Relaxed structures: Hf5Zr2C3N4

In Hf5Zr2C3N4, one Zr atom in 6 (next to 3 C and 3 N) was replaced by Ti, Sn or Bi. All runs used one cell of 42 atoms, in which the atoms and the lattice relaxed.

Hf5Zr2C3N4 (Cm), relaxed in r2SCAN:
{"group": "Cm", "cell": {"a": 5.629, "b": 3.25, "c": 18.667, "beta": 95.81}, "sites": [["C", "2a", 0.0007, 0.5, 0.5019], ["C", "2a", 0.0711, 0, 0.2133], ["C", "2a", 0.1429, 0.5, 0.9289], ["Hf", "2a", 0.2145, 0.5, 0.1435], ["Hf", "2a", 0.2858, 0, 0.8579], ["Hf", "2a", 0.3573, 0.5, 0.5714], ["Hf", "2a", 0.4279, 0, 0.2838], ["Hf", "2a", 0.4993, 0.5, 0.998], ["N", "2a", 0.2148, 0, 0.6442], ["N", "2a", 0.285, 0.5, 0.3549], ["N", "2a", 0.3568, 0, 0.0708], ["N", "2a", 0.4286, 0.5, 0.7861], ["Zr", "2a", 0.0718, 0.5, 0.7153], ["Zr", "2a", 0.1435, 0, 0.4302]]}

Hf5Zr2C3N4 (Cm), relaxed in PBEsol:
{"group": "Cm", "cell": {"a": 5.594, "b": 3.23, "c": 18.536, "beta": 95.81}, "sites": [["C", "2a", 0.3571, 0, 0.0712], ["C", "2a", 0.4289, 0.5, 0.7866], ["C", "2a", 0.4994, 0, 0.4983], ["Hf", "2a", 0.0007, 0, 0.0017], ["Hf", "2a", 0.072, 0.5, 0.7158], ["Hf", "2a", 0.1427, 0, 0.4282], ["Hf", "2a", 0.2143, 0.5, 0.1425], ["Hf", "2a", 0.2856, 0, 0.8567], ["N", "2a", 0.0714, 0, 0.214], ["N", "2a", 0.1431, 0.5, 0.9292], ["N", "2a", 0.2149, 0, 0.6447], ["N", "2a", 0.2852, 0.5, 0.356], ["Zr", "2a", 0.3566, 0.5, 0.5701], ["Zr", "2a", 0.4283, 0, 0.2849]]}

Ti substituting for Zr (next to 3 C and 3 N) in Hf5Zr2C3N4 (Cm), 1 in 6, relaxed in r2SCAN:
42
Lattice="-4.8593 -2.8058 0.0009 -4.859 2.8054 0.0018 1.6247 -0.938 -18.5154" pbc="T T T"
Hf -4.854 -0.938 -18.484
Hf -1.614 -0.938 -18.485
Hf -3.234 1.867 -18.484
C -3.234 -1.873 -17.198
C -4.854 0.932 -17.197
C -1.615 0.932 -17.198
Hf -6.474 -0.003 -15.877
Hf -3.235 -0.003 -15.875
Hf 0.005 -0.003 -15.878
N -4.855 -0.938 -14.54
N -1.615 -0.938 -14.541
N -3.235 1.868 -14.54
Zr -6.473 -1.871 -13.221
Zr -3.236 -1.875 -13.222
Zr -4.858 0.934 -13.221
N -6.476 -0.002 -11.9
N -3.237 -0.002 -11.895
N 0.003 -0.002 -11.902
Hf -8.096 -0.933 -10.545
Hf -4.86 -0.939 -10.546
Hf -1.614 -0.939 -10.547
C -3.237 -1.833 -9.248
C -4.823 0.914 -9.247
C -1.651 0.914 -9.248
Ti -3.237 -0.001 -8.037
Zr -6.477 -0.001 -7.941
Zr 0.001 -0.001 -7.943
N -4.837 -0.925 -6.604
N -1.64 -0.924 -6.605
N -3.238 1.845 -6.604
Hf -3.238 -1.859 -5.289
Hf -4.847 0.928 -5.288
Hf -1.629 0.928 -5.289
C -6.478 -0.001 -3.972
C -3.238 -0.001 -3.974
C 0.001 -0.001 -3.973
Hf -8.098 -0.935 -2.673
Hf -4.86 -0.937 -2.674
Hf -1.618 -0.936 -2.675
N -3.239 -1.871 -1.322
N -4.859 0.935 -1.321
N -1.619 0.934 -1.322

Ti substituting for Zr (next to 3 C and 3 N) in Hf5Zr2C3N4 (Cm), 1 in 6, relaxed in PBEsol:
42
Lattice="-4.8292 -2.7881 0.0008 -4.8293 2.7882 0.0015 1.6141 -0.9319 -18.3851" pbc="T T T"
Hf -4.825 -0.932 -18.359
Hf -1.605 -0.932 -18.36
Hf -3.215 1.856 -18.359
C -3.215 -1.861 -17.075
C -4.825 0.927 -17.074
C -1.606 0.927 -17.075
Hf -6.435 -0.002 -15.759
Hf -3.215 -0.002 -15.757
Hf 0.004 -0.002 -15.76
N -4.826 -0.931 -14.436
N -1.605 -0.932 -14.437
N -3.216 1.857 -14.436
Zr -6.434 -1.86 -13.125
Zr -3.216 -1.862 -13.125
Zr -4.827 0.928 -13.125
N -6.436 -0.001 -11.812
N -3.217 -0.001 -11.807
N 0.002 -0.002 -11.814
Hf -8.047 -0.927 -10.477
Hf -4.831 -0.933 -10.477
Hf -1.604 -0.933 -10.478
C -3.218 -1.819 -9.177
C -4.792 0.908 -9.176
C -1.643 0.908 -9.177
Ti -3.218 -0.001 -7.967
Zr -6.438 0 -7.883
Zr 0.001 -0.001 -7.885
N -4.803 -0.916 -6.567
N -1.634 -0.915 -6.568
N -3.218 1.829 -6.567
Hf -3.218 -1.849 -5.259
Hf -4.819 0.923 -5.258
Hf -1.618 0.923 -5.259
C -3.218 -0.001 -3.95
C -6.438 0 -3.948
C 0.001 0 -3.949
Hf -8.048 -0.929 -2.652
Hf -4.829 -0.93 -2.653
Hf -1.609 -0.93 -2.653
N -3.219 -1.859 -1.315
N -4.829 0.929 -1.314
N -1.609 0.929 -1.315

Sn substituting for Zr (next to 3 C and 3 N) in Hf5Zr2C3N4 (Cm), 1 in 6, relaxed in r2SCAN:
42
Lattice="-4.876 -2.8156 0.0008 -4.8755 2.8149 0.0017 1.6299 -0.9411 -18.6013" pbc="T T T"
Hf -4.871 -0.941 -18.563
Hf -1.621 -0.941 -18.564
Hf -3.246 1.873 -18.563
C -3.246 -1.88 -17.273
C -4.871 0.935 -17.272
C -1.621 0.936 -17.273
Hf -6.496 -0.003 -15.958
Hf -3.246 -0.003 -15.961
Hf 0.004 -0.003 -15.96
N -4.872 -0.941 -14.626
N -1.621 -0.941 -14.628
N -3.246 1.874 -14.626
Zr -3.246 -1.879 -13.293
Zr -4.872 0.936 -13.292
Zr -1.621 0.935 -13.293
N -6.498 -0.002 -11.972
N -3.247 -0.003 -11.966
N 0.003 -0.002 -11.973
Hf -8.124 -0.935 -10.669
Hf -4.878 -0.943 -10.67
Hf -1.618 -0.943 -10.67
C -6.492 -1.875 -9.326
C -3.248 -1.886 -9.327
C -4.88 0.94 -9.326
Sn -3.248 -0.002 -8.09
Zr -6.499 -0.001 -7.993
Zr 0.002 -0.001 -7.995
N -4.862 -0.931 -6.599
N -1.638 -0.931 -6.6
N -3.25 1.86 -6.599
Hf -3.25 -1.87 -5.256
Hf -4.868 0.933 -5.255
Hf -1.631 0.934 -5.256
C -6.5 -0.001 -3.96
C -3.25 -0.001 -3.957
C 0.001 0 -3.962
Hf -4.876 -0.939 -2.662
Hf -1.624 -0.939 -2.664
Hf -3.25 1.877 -2.662
N -6.5 -1.877 -1.307
N -3.25 -1.878 -1.308
N -4.876 0.938 -1.308

Sn substituting for Zr (next to 3 C and 3 N) in Hf5Zr2C3N4 (Cm), 1 in 6, relaxed in PBEsol:
42
Lattice="-4.847 -2.7985 0.0008 -4.8469 2.7984 0.0016 1.6202 -0.9354 -18.483" pbc="T T T"
Hf -4.842 -0.935 -18.449
Hf -1.611 -0.936 -18.45
Hf -3.227 1.862 -18.449
C -3.227 -1.868 -17.161
C -4.843 0.93 -17.16
C -1.611 0.93 -17.161
Hf -6.458 -0.002 -15.852
Hf -3.227 -0.002 -15.854
Hf 0.004 -0.003 -15.854
N -4.843 -0.935 -14.533
N -1.612 -0.935 -14.534
N -3.227 1.863 -14.533
Zr -6.457 -1.868 -13.211
Zr -3.227 -1.869 -13.212
Zr -4.845 0.932 -13.21
N -6.459 -0.001 -11.901
N -3.228 -0.002 -11.895
N 0.003 -0.002 -11.902
Hf -8.075 -0.926 -10.607
Hf -4.852 -0.939 -10.608
Hf -1.606 -0.938 -10.608
C -6.447 -1.86 -9.272
C -3.229 -1.882 -9.273
C -4.857 0.939 -9.271
Sn -3.229 -0.001 -8.049
Zr -6.461 -0.001 -7.933
Zr 0.002 -0.001 -7.935
N -4.843 -0.932 -6.552
N -1.619 -0.931 -6.553
N -3.231 1.862 -6.552
Hf -3.231 -1.859 -5.226
Hf -4.839 0.928 -5.225
Hf -1.621 0.929 -5.226
C -6.462 0 -3.933
C -3.231 0 -3.928
C 0 0 -3.935
Hf -4.847 -0.933 -2.638
Hf -1.615 -0.933 -2.639
Hf -3.232 1.866 -2.638
N -6.462 -1.865 -1.298
N -3.231 -1.866 -1.299
N -4.847 0.933 -1.299

Bi substituting for Zr (next to 3 C and 3 N) in Hf5Zr2C3N4 (Cm), 1 in 6, relaxed in r2SCAN:
42
Lattice="-4.8975 -2.8269 0.0008 -4.898 2.8279 0.0015 1.6371 -0.9452 -18.6998" pbc="T T T"
Hf -8.159 -0.943 -18.651
Hf -4.894 -0.945 -18.651
Hf -1.627 -0.945 -18.651
C -3.261 -1.886 -17.365
C -4.893 0.94 -17.364
C -1.629 0.94 -17.365
Hf -3.261 -0.002 -16.065
Hf 0.004 -0.003 -16.05
Hf -6.526 -0.001 -16.049
N -8.159 -0.943 -14.722
N -4.894 -0.945 -14.723
N -1.629 -0.945 -14.723
Zr -3.261 -1.87 -13.402
Zr -4.879 0.932 -13.401
Zr -1.644 0.932 -13.402
N -6.527 0 -12.08
N -3.262 -0.002 -12.067
N 0.002 -0.002 -12.081
Hf -4.887 -0.939 -10.767
Hf -1.639 -0.939 -10.767
Hf -3.263 1.874 -10.767
C -6.472 -1.854 -9.451
C -3.263 -1.95 -9.451
C -4.951 0.974 -9.451
Bi -3.263 -0.001 -8.127
Zr -6.529 0 -8.033
Zr 0.002 -0.001 -8.035
N -5.006 -1.005 -6.553
N -1.521 -1.006 -6.553
N -8.162 -0.816 -6.552
Hf -3.264 -1.877 -5.247
Hf -4.889 0.938 -5.247
Hf -1.639 0.938 -5.247
C -6.529 0 -3.94
C -3.265 0 -3.937
C 0.001 -0.001 -3.942
Hf -8.163 -0.94 -2.643
Hf -4.899 -0.943 -2.644
Hf -1.63 -0.944 -2.645
N -3.265 -1.884 -1.296
N -4.896 0.942 -1.297
N -1.633 0.942 -1.296

Bi substituting for Zr (next to 3 C and 3 N) in Hf5Zr2C3N4 (Cm), 1 in 6, relaxed in PBEsol:
42
Lattice="-4.8671 -2.8091 0.0008 -4.8679 2.8105 0.0015 1.627 -0.9393 -18.57" pbc="T T T"
Hf -4.863 -0.939 -18.526
Hf -1.617 -0.939 -18.526
Hf -3.241 1.871 -18.526
C -3.241 -1.875 -17.243
C -4.863 0.934 -17.242
C -1.619 0.934 -17.243
Hf -6.486 -0.001 -15.933
Hf -3.241 -0.002 -15.946
Hf 0.004 -0.002 -15.934
N -8.108 -0.937 -14.619
N -4.864 -0.939 -14.619
N -1.618 -0.939 -14.619
Zr -3.241 -1.864 -13.309
Zr -4.854 0.93 -13.308
Zr -1.629 0.929 -13.309
N -6.487 0 -11.997
N -3.241 -0.002 -11.987
N 0.002 -0.002 -11.998
Hf -4.858 -0.934 -10.697
Hf -1.627 -0.933 -10.696
Hf -3.242 1.864 -10.697
C -3.242 -1.941 -9.385
C -6.43 -1.84 -9.384
C -4.923 0.969 -9.384
Bi -3.243 -0.001 -8.06
Zr -6.488 0 -7.975
Zr 0.002 -0.001 -7.976
N -4.968 -0.995 -6.512
N -1.52 -0.996 -6.513
N -8.112 -0.819 -6.511
Hf -3.244 -1.862 -5.214
Hf -4.857 0.931 -5.213
Hf -1.631 0.931 -5.214
C -6.489 0.001 -3.915
C -3.245 0 -3.91
C 0.001 -0.001 -3.916
Hf -8.112 -0.933 -2.62
Hf -4.87 -0.938 -2.62
Hf -1.619 -0.938 -2.621
N -3.245 -1.872 -1.287
N -4.865 0.936 -1.288
N -1.624 0.936 -1.287
